Relaxed structures: NbO

A uniaxial stress strained NbO along [111]. Positive strain is tensile. The atoms and the rest of the lattice relaxed, so that the only stress is the imposed one.

NbO (Pm-3m), -1% uniaxial strain along [111], relaxed in r2SCAN (our DFT code):
{"group": "R-3m", "cell": {"a": 5.983, "c": 7.233}, "sites": [["Nb", "9e", 0, 0.5, 0], ["O", "9d", 0, 0.5, 0.5]]}

NbO (Pm-3m), -1% uniaxial strain along [111], relaxed in PBEsol (our DFT code):
{"group": "R-3m", "cell": {"a": 5.945, "c": 7.187}, "sites": [["Nb", "9e", 0, 0.5, 0], ["O", "9d", 0, 0.5, 0.5]]}

NbO (Pm-3m), -1% uniaxial strain along [111], relaxed in WC (Quantum ESPRESSO):
{"group": "R-3m", "cell": {"a": 5.957, "c": 7.201}, "sites": [["Nb", "9e", 0, 0.5, 0], ["O", "9d", 0, 0.5, 0.5]]}

NbO (Pm-3m), -1% uniaxial strain along [111], relaxed in OFR2 (VASP):
{"group": "R-3m", "cell": {"a": 5.957, "c": 7.201}, "sites": [["Nb", "9e", 0, 0.5, 0], ["O", "9d", 0, 0.5, 0.5]]}

NbO (Pm-3m), -1% uniaxial strain along [111], relaxed in LAK (VASP):
{"group": "R-3m", "cell": {"a": 6.047, "c": 7.31}, "sites": [["Nb", "9e", 0, 0.5, 0], ["O", "9d", 0, 0.5, 0.5]]}

NbO (Pm-3m), -1% uniaxial strain along [111], relaxed in HSE06 (our DFT code):
{"group": "R-3m", "cell": {"a": 5.952, "c": 7.197}, "sites": [["Nb", "9e", 0, 0.5, 0], ["O", "9d", 0, 0.5, 0.5]]}

NbO (Pm-3m), -1% uniaxial strain along [111], relaxed in HSE12s (our DFT code):
{"group": "R-3m", "cell": {"a": 5.936, "c": 7.178}, "sites": [["Nb", "9e", 0, 0.5, 0], ["O", "9d", 0, 0.5, 0.5]]}

NbO (Pm-3m), -1% uniaxial strain along [111], relaxed in LDA (SIESTA):
{"group": "R-3m", "cell": {"a": 5.912, "c": 7.146}, "sites": [["Nb", "9e", 0, 0.5, 0], ["O", "9d", 0, 0.5, 0.5]]}

NbO (Pm-3m), -0.5% uniaxial strain along [111], relaxed in r2SCAN (our DFT code):
{"group": "R-3m", "cell": {"a": 5.974, "c": 7.269}, "sites": [["Nb", "9e", 0, 0.5, 0], ["O", "9d", 0, 0.5, 0.5]]}

NbO (Pm-3m), -0.5% uniaxial strain along [111], relaxed in PBEsol (our DFT code):
{"group": "R-3m", "cell": {"a": 5.936, "c": 7.223}, "sites": [["Nb", "9e", 0, 0.5, 0], ["O", "9d", 0, 0.5, 0.5]]}

NbO (Pm-3m), -0.5% uniaxial strain along [111], relaxed in WC (Quantum ESPRESSO):
{"group": "R-3m", "cell": {"a": 5.948, "c": 7.237}, "sites": [["Nb", "9e", 0, 0.5, 0], ["O", "9d", 0, 0.5, 0.5]]}

NbO (Pm-3m), -0.5% uniaxial strain along [111], relaxed in OFR2 (VASP):
{"group": "R-3m", "cell": {"a": 5.948, "c": 7.237}, "sites": [["Nb", "9e", 0, 0.5, 0], ["O", "9d", 0, 0.5, 0.5]]}

NbO (Pm-3m), -0.5% uniaxial strain along [111], relaxed in LAK (VASP):
{"group": "R-3m", "cell": {"a": 6.038, "c": 7.346}, "sites": [["Nb", "9e", 0, 0.5, 0], ["O", "9d", 0, 0.5, 0.5]]}

NbO (Pm-3m), -0.5% uniaxial strain along [111], relaxed in HSE06 (our DFT code):
{"group": "R-3m", "cell": {"a": 5.944, "c": 7.234}, "sites": [["Nb", "9e", 0, 0.5, 0], ["O", "9d", 0, 0.5, 0.5]]}

NbO (Pm-3m), -0.5% uniaxial strain along [111], relaxed in HSE12s (our DFT code):
{"group": "R-3m", "cell": {"a": 5.928, "c": 7.215}, "sites": [["Nb", "9e", 0, 0.5, 0], ["O", "9d", 0, 0.5, 0.5]]}

NbO (Pm-3m), -0.5% uniaxial strain along [111], relaxed in LDA (SIESTA):
{"group": "R-3m", "cell": {"a": 5.902, "c": 7.183}, "sites": [["Nb", "9e", 0, 0.5, 0], ["O", "9d", 0, 0.5, 0.5]]}

NbO (Pm-3m), +0.5% uniaxial strain along [111], relaxed in r2SCAN (our DFT code):
{"group": "R-3m", "cell": {"a": 5.956, "c": 7.343}, "sites": [["Nb", "9e", 0, 0.5, 0], ["O", "9d", 0, 0.5, 0.5]]}

NbO (Pm-3m), +0.5% uniaxial strain along [111], relaxed in PBEsol (our DFT code):
{"group": "R-3m", "cell": {"a": 5.918, "c": 7.296}, "sites": [["Nb", "9e", 0, 0.5, 0], ["O", "9d", 0, 0.5, 0.5]]}

NbO (Pm-3m), +0.5% uniaxial strain along [111], relaxed in WC (Quantum ESPRESSO):
{"group": "R-3m", "cell": {"a": 5.93, "c": 7.31}, "sites": [["Nb", "9e", 0, 0.5, 0], ["O", "9d", 0, 0.5, 0.5]]}

NbO (Pm-3m), +0.5% uniaxial strain along [111], relaxed in OFR2 (VASP):
{"group": "R-3m", "cell": {"a": 5.93, "c": 7.31}, "sites": [["Nb", "9e", 0, 0.5, 0], ["O", "9d", 0, 0.5, 0.5]]}

NbO (Pm-3m), +0.5% uniaxial strain along [111], relaxed in LAK (VASP):
{"group": "R-3m", "cell": {"a": 6.02, "c": 7.42}, "sites": [["Nb", "9e", 0, 0.5, 0], ["O", "9d", 0, 0.5, 0.5]]}

NbO (Pm-3m), +0.5% uniaxial strain along [111], relaxed in HSE06 (our DFT code):
{"group": "R-3m", "cell": {"a": 5.928, "c": 7.306}, "sites": [["Nb", "9e", 0, 0.5, 0], ["O", "9d", 0, 0.5, 0.5]]}

NbO (Pm-3m), +0.5% uniaxial strain along [111], relaxed in HSE12s (our DFT code):
{"group": "R-3m", "cell": {"a": 5.912, "c": 7.287}, "sites": [["Nb", "9e", 0, 0.5, 0], ["O", "9d", 0, 0.5, 0.5]]}

NbO (Pm-3m), +0.5% uniaxial strain along [111], relaxed in LDA (SIESTA):
{"group": "R-3m", "cell": {"a": 5.884, "c": 7.255}, "sites": [["Nb", "9e", 0, 0.5, 0], ["O", "9d", 0, 0.5, 0.5]]}

NbO (Pm-3m), +1% uniaxial strain along [111], relaxed in r2SCAN (our DFT code):
{"group": "R-3m", "cell": {"a": 5.948, "c": 7.379}, "sites": [["Nb", "9e", 0, 0.5, 0], ["O", "9d", 0, 0.5, 0.5]]}

NbO (Pm-3m), +1% uniaxial strain along [111], relaxed in PBEsol (our DFT code):
{"group": "R-3m", "cell": {"a": 5.909, "c": 7.332}, "sites": [["Nb", "9e", 0, 0.5, 0], ["O", "9d", 0, 0.5, 0.5]]}

NbO (Pm-3m), +1% uniaxial strain along [111], relaxed in WC (Quantum ESPRESSO):
{"group": "R-3m", "cell": {"a": 5.921, "c": 7.346}, "sites": [["Nb", "9e", 0, 0.5, 0], ["O", "9d", 0, 0.5, 0.5]]}

NbO (Pm-3m), +1% uniaxial strain along [111], relaxed in OFR2 (VASP):
{"group": "R-3m", "cell": {"a": 5.921, "c": 7.346}, "sites": [["Nb", "9e", 0, 0.5, 0], ["O", "9d", 0, 0.5, 0.5]]}

NbO (Pm-3m), +1% uniaxial strain along [111], relaxed in LAK (VASP):
{"group": "R-3m", "cell": {"a": 6.011, "c": 7.457}, "sites": [["Nb", "9e", 0, 0.5, 0], ["O", "9d", 0, 0.5, 0.5]]}

NbO (Pm-3m), +1% uniaxial strain along [111], relaxed in HSE06 (our DFT code):
{"group": "R-3m", "cell": {"a": 5.92, "c": 7.343}, "sites": [["Nb", "9e", 0, 0.5, 0], ["O", "9d", 0, 0.5, 0.5]]}

NbO (Pm-3m), +1% uniaxial strain along [111], relaxed in HSE12s (our DFT code):
{"group": "R-3m", "cell": {"a": 5.904, "c": 7.323}, "sites": [["Nb", "9e", 0, 0.5, 0], ["O", "9d", 0, 0.5, 0.5]]}

NbO (Pm-3m), +1% uniaxial strain along [111], relaxed in LDA (SIESTA):
{"group": "R-3m", "cell": {"a": 5.874, "c": 7.291}, "sites": [["Nb", "9e", 0, 0.5, 0], ["O", "9d", 0, 0.5, 0.5]]}

NbO (Pm-3m), +1% uniaxial strain along [111], other dimensions held, relaxed in r2SCAN (our DFT code):
{"group": "R-3m", "cell": {"a": 5.965, "c": 7.379}, "sites": [["Nb", "9e", 0, 0.5, 0], ["O", "9d", 0, 0.5, 0.5]]}

NbO (Pm-3m), +1% uniaxial strain along [111], other dimensions held, relaxed in PBEsol (our DFT code):
{"group": "R-3m", "cell": {"a": 5.927, "c": 7.332}, "sites": [["Nb", "9e", 0, 0.5, 0], ["O", "9d", 0, 0.5, 0.5]]}

NbO (Pm-3m), +1% uniaxial strain along [111], other dimensions held, relaxed in WC (Quantum ESPRESSO):
{"group": "R-3m", "cell": {"a": 5.939, "c": 7.346}, "sites": [["Nb", "9e", 0, 0.5, 0], ["O", "9d", 0, 0.5, 0.5]]}

NbO (Pm-3m), +1% uniaxial strain along [111], other dimensions held, relaxed in OFR2 (VASP):
{"group": "R-3m", "cell": {"a": 5.939, "c": 7.346}, "sites": [["Nb", "9e", 0, 0.5, 0], ["O", "9d", 0, 0.5, 0.5]]}

NbO (Pm-3m), +1% uniaxial strain along [111], other dimensions held, relaxed in LAK (VASP):
{"group": "R-3m", "cell": {"a": 6.029, "c": 7.457}, "sites": [["Nb", "9e", 0, 0.5, 0], ["O", "9d", 0, 0.5, 0.5]]}

NbO (Pm-3m), +1% uniaxial strain along [111], other dimensions held, relaxed in HSE06 (our DFT code):
{"group": "R-3m", "cell": {"a": 5.936, "c": 7.343}, "sites": [["Nb", "9e", 0, 0.5, 0], ["O", "9d", 0, 0.5, 0.5]]}

NbO (Pm-3m), +1% uniaxial strain along [111], other dimensions held, relaxed in HSE12s (our DFT code):
{"group": "R-3m", "cell": {"a": 5.92, "c": 7.323}, "sites": [["Nb", "9e", 0, 0.5, 0], ["O", "9d", 0, 0.5, 0.5]]}

NbO (Pm-3m), +1% uniaxial strain along [111], other dimensions held, relaxed in LDA (SIESTA):
{"group": "R-3m", "cell": {"a": 5.894, "c": 7.291}, "sites": [["Nb", "9e", 0, 0.5, 0], ["O", "9d", 0, 0.5, 0.5]]}
